Relaxed structures: Cd5ZnSSe5

In Cd5ZnSSe5, every Zn atom was replaced by Be, Mg or Hg. Each began in the structure of Cd5ZnSSe5, and the atoms and the lattice relaxed within its symmetry.

Cd5ZnSSe5 (P3m1), relaxed in r2SCAN (VASP):
{"group": "P3m1", "cell": {"a": 4.244, "c": 21.013}, "sites": [["Cd", "1a", 0, 0, 0.1576], ["Cd", "1a", 0, 0, 0.5018], ["Cd", "1a", 0, 0, 0.8463], ["Cd", "1c", "2/3", "1/3", 0.3297], ["Cd", "1c", "2/3", "1/3", 0.6739], ["S", "1a", 0, 0, 0.9676], ["Se", "1a", 0, 0, 0.2836], ["Se", "1a", 0, 0, 0.6278], ["Se", "1c", "2/3", "1/3", 0.1122], ["Se", "1c", "2/3", "1/3", 0.4557], ["Se", "1c", "2/3", "1/3", 0.7999], ["Zn", "1c", "2/3", "1/3", 0.9956]]}

Cd5ZnSSe5 (P3m1), relaxed in LDA (Quantum ESPRESSO):
{"group": "P3m1", "cell": {"a": 4.143, "c": 20.576}, "sites": [["Cd", "1a", 0, 0, 0.1578], ["Cd", "1a", 0, 0, 0.5021], ["Cd", "1a", 0, 0, 0.8466], ["Cd", "1c", "2/3", "1/3", 0.33], ["Cd", "1c", "2/3", "1/3", 0.6742], ["S", "1a", 0, 0, 0.9678], ["Se", "1a", 0, 0, 0.2835], ["Se", "1a", 0, 0, 0.6278], ["Se", "1c", "2/3", "1/3", 0.1118], ["Se", "1c", "2/3", "1/3", 0.4556], ["Se", "1c", "2/3", "1/3", 0.7998], ["Zn", "1c", "2/3", "1/3", 0.9947]]}

Cd5BeSSe5 (P3m1), unstable to distortion according to a learned potential, relaxed in PBEsol (VASP):
{"group": "P3m1", "cell": {"a": 4.155, "c": 20.766}, "sites": [["Be", "1c", "2/3", "1/3", 0.9984], ["Cd", "1a", 0, 0, 0.1526], ["Cd", "1a", 0, 0, 0.5024], ["Cd", "1a", 0, 0, 0.8526], ["Cd", "1c", "2/3", "1/3", 0.3275], ["Cd", "1c", "2/3", "1/3", 0.6773], ["S", "1a", 0, 0, 0.9737], ["Se", "1a", 0, 0, 0.2784], ["Se", "1a", 0, 0, 0.6282], ["Se", "1c", "2/3", "1/3", 0.1042], ["Se", "1c", "2/3", "1/3", 0.4533], ["Se", "1c", "2/3", "1/3", 0.803]]}

Cd5BeSSe5 (P3m1), unstable to distortion according to a learned potential, relaxed in LDA (Quantum ESPRESSO):
{"group": "P3m1", "cell": {"a": 4.088, "c": 20.511}, "sites": [["Be", "1c", "2/3", "1/3", 0.998], ["Cd", "1a", 0, 0, 0.153], ["Cd", "1a", 0, 0, 0.5027], ["Cd", "1a", 0, 0, 0.8528], ["Cd", "1c", "2/3", "1/3", 0.3278], ["Cd", "1c", "2/3", "1/3", 0.6775], ["S", "1a", 0, 0, 0.9738], ["Se", "1a", 0, 0, 0.2783], ["Se", "1a", 0, 0, 0.628], ["Se", "1c", "2/3", "1/3", 0.104], ["Se", "1c", "2/3", "1/3", 0.4531], ["Se", "1c", "2/3", "1/3", 0.8028]]}

Cd5MgSSe5 (P3m1), relaxed in PBEsol (VASP):
{"group": "P3m1", "cell": {"a": 4.261, "c": 20.824}, "sites": [["Cd", "1a", 0, 0, 0.1603], ["Cd", "1a", 0, 0, 0.5012], ["Cd", "1a", 0, 0, 0.8428], ["Cd", "1c", "2/3", "1/3", 0.3307], ["Cd", "1c", "2/3", "1/3", 0.6717], ["Mg", "1c", "2/3", "1/3", 0.9926], ["S", "1a", 0, 0, 0.9642], ["Se", "1a", 0, 0, 0.2871], ["Se", "1a", 0, 0, 0.6281], ["Se", "1c", "2/3", "1/3", 0.1165], ["Se", "1c", "2/3", "1/3", 0.4576], ["Se", "1c", "2/3", "1/3", 0.7986]]}

Cd5MgSSe5 (P3m1), relaxed in LDA (Quantum ESPRESSO):
{"group": "P3m1", "cell": {"a": 4.197, "c": 20.529}, "sites": [["Cd", "1a", 0, 0, 0.1605], ["Cd", "1a", 0, 0, 0.5013], ["Cd", "1a", 0, 0, 0.8428], ["Cd", "1c", "2/3", "1/3", 0.3309], ["Cd", "1c", "2/3", "1/3", 0.6717], ["Mg", "1c", "2/3", "1/3", 0.9926], ["S", "1a", 0, 0, 0.9643], ["Se", "1a", 0, 0, 0.2872], ["Se", "1a", 0, 0, 0.628], ["Se", "1c", "2/3", "1/3", 0.1165], ["Se", "1c", "2/3", "1/3", 0.4575], ["Se", "1c", "2/3", "1/3", 0.7984]]}

Cd5HgSSe5 (P3m1), relaxed in PBEsol (VASP):
{"group": "P3m1", "cell": {"a": 4.284, "c": 20.985}, "sites": [["Cd", "1a", 0, 0, 0.1641], ["Cd", "1a", 0, 0, 0.5012], ["Cd", "1a", 0, 0, 0.838], ["Cd", "1c", "2/3", "1/3", 0.3327], ["Cd", "1c", "2/3", "1/3", 0.6697], ["Hg", "1c", "2/3", "1/3", 0.9946], ["S", "1a", 0, 0, 0.9588], ["Se", "1a", 0, 0, 0.29], ["Se", "1a", 0, 0, 0.627], ["Se", "1c", "2/3", "1/3", 0.1217], ["Se", "1c", "2/3", "1/3", 0.4585], ["Se", "1c", "2/3", "1/3", 0.7954]]}

Cd5HgSSe5 (P3m1), relaxed in LDA (Quantum ESPRESSO):
{"group": "P3m1", "cell": {"a": 4.217, "c": 20.684}, "sites": [["Cd", "1a", 0, 0, 0.1642], ["Cd", "1a", 0, 0, 0.5013], ["Cd", "1a", 0, 0, 0.8381], ["Cd", "1c", "2/3", "1/3", 0.3328], ["Cd", "1c", "2/3", "1/3", 0.6697], ["Hg", "1c", "2/3", "1/3", 0.9944], ["S", "1a", 0, 0, 0.9589], ["Se", "1a", 0, 0, 0.2899], ["Se", "1a", 0, 0, 0.6269], ["Se", "1c", "2/3", "1/3", 0.1216], ["Se", "1c", "2/3", "1/3", 0.4585], ["Se", "1c", "2/3", "1/3", 0.7954]]}
